Relaxed structures: SiGe5N8

One point defect at a time was put into SiGe5N8: N vacancy (site 3 of 8); O interstitial. The perfect cell has 28 atoms. Its lattice was held, and the atoms relaxed.

A neutral N vacancy (site 3 of 8) in SiGe5N8 (Pm), 28-atom cell, spin-polarized, relaxed in PBE:
27
Lattice="0 0 6.1621 8.0404 -0.0031 0 4.0175 6.982 0" pbc="T T T"
Ge 5.509 1.208 0.77
Ge 2.293 1.666 0.771
N 4.031 2.335 0.759
N 6.997 2.374 0.771
Ge 4.336 4.181 0.832
N 10.601 4.813 0.793
N 6.588 6.793 0.786
N 5.556 0.188 2.311
N 1.349 2.114 2.311
Si 7.792 2.829 2.311
N 7.965 4.564 2.311
Ge 9.678 5.312 2.311
Ge 6.481 5.71 2.311
Ge 4.336 4.181 3.79
N 10.601 4.813 3.829
N 6.588 6.793 3.835
Ge 5.509 1.208 3.852
Ge 2.293 1.666 3.851
N 4.031 2.335 3.863
N 6.997 2.374 3.85
N 5.535 0.186 5.392
N 1.347 2.123 5.392
Si 7.792 2.859 5.392
N 8.037 4.589 5.392
N 5.101 4.716 5.392
Ge 9.75 5.313 5.392
Ge 6.606 5.776 5.392

A neutral O interstitial in SiGe5N8 (Pm), 28-atom cell, relaxed in PBE:
29
Lattice="0 0 6.1621 8.0404 -0.0031 0 4.0175 6.982 0" pbc="T T T"
Ge 5.578 1.277 0.77
Ge 2.365 1.802 0.77
N 4.101 2.387 0.77
N 7.094 2.386 0.77
Ge 4.392 4.3 0.77
N 10.648 4.787 0.77
O 4.788 6.613 0.77
N 6.191 6.765 0.77
N 5.508 0.209 2.294
N 1.439 2.195 2.322
Si 7.856 2.859 2.312
N 8.127 4.6 2.32
Ge 9.82 5.352 2.311
N 5.325 4.48 2.351
Ge 6.676 5.729 2.363
Ge 5.565 1.222 3.851
Ge 2.336 1.659 3.851
N 4.06 2.294 3.851
N 7.099 2.332 3.851
Ge 4.354 4.095 3.851
N 10.743 4.934 3.851
N 6.581 6.796 3.851
Ge 6.676 5.729 5.34
N 5.508 0.209 5.409
N 1.439 2.195 5.381
Si 7.856 2.859 5.39
N 5.325 4.48 5.352
N 8.127 4.6 5.383
Ge 9.82 5.352 5.392
